Relaxed structures: FeRh4

One point defect at a time was put into FeRh4: Rh vacancy (next to 12 Rh); N interstitial. The perfect cell has 25 atoms. Its lattice was held, and the atoms relaxed.

A neutral Rh vacancy (next to 12 Rh) in FeRh4 (I4/mmm), 25-atom cell, spin-polarized, not the ground state, relaxed in r2SCAN:
{"group": "I4", "cell": {"a": 6.047, "c": 18.507}, "sites": [["Fe", "2a", 0, 0, 0.1997], ["Fe", "8c", 0.0921, 0.699, 0.6991], ["Rh", "2a", 0, 0, 0.4006], ["Rh", "2a", 0, 0, 0.6035], ["Rh", "2a", 0, 0, 0.7976], ["Rh", "8c", 0.0976, 0.7006, 0.2971], ["Rh", "8c", 0.099, 0.7038, 0.1018], ["Rh", "8c", 0.0999, 0.6954, 0.5004], ["Rh", "8c", 0.1, 0.7056, 0.9011]]}

A neutral Rh vacancy (next to 12 Rh) in FeRh4 (I4/mmm), 25-atom cell, spin-polarized, not the ground state, relaxed in PBEsol:
{"group": "I4", "cell": {"a": 5.953, "c": 18.446}, "sites": [["Fe", "2a", 0, 0, 0.1991], ["Fe", "8c", 0.0974, 0.6999, 0.6995], ["Rh", "2a", 0, 0, 0.3994], ["Rh", "2a", 0, 0, 0.6047], ["Rh", "2a", 0, 0, 0.7959], ["Rh", "8c", 0.099, 0.7004, 0.2956], ["Rh", "8c", 0.0994, 0.7037, 0.9003], ["Rh", "8c", 0.0997, 0.7018, 0.1037], ["Rh", "8c", 0.1022, 0.6961, 0.501]]}

A neutral N interstitial in FeRh4 (I4/mmm), 25-atom cell, spin-polarized, not the ground state, relaxed in r2SCAN:
{"group": "I4/m", "cell": {"a": 6.047, "c": 18.507}, "sites": [["Fe", "2a", 0, 0, 0], ["Fe", "8h", 0.1011, 0.6958, 0.5], ["N", "2b", 0, 0, 0.5], ["Rh", "4e", 0, 0, 0.2002], ["Rh", "4e", 0, 0, 0.3941], ["Rh", "16i", 0.0969, 0.7015, 0.0965], ["Rh", "16i", 0.101, 0.6973, 0.2996]]}

A neutral N interstitial in FeRh4 (I4/mmm), 25-atom cell, spin-polarized, not the ground state, relaxed in PBEsol:
{"group": "I4/m", "cell": {"a": 5.953, "c": 18.446}, "sites": [["Fe", "2a", 0, 0, 0], ["Fe", "8h", 0.1022, 0.6964, 0.5], ["N", "2b", 0, 0, 0.5], ["Rh", "4e", 0, 0, 0.1995], ["Rh", "4e", 0, 0, 0.395], ["Rh", "16i", 0.0945, 0.7012, 0.0954], ["Rh", "16i", 0.101, 0.6975, 0.3002]]}
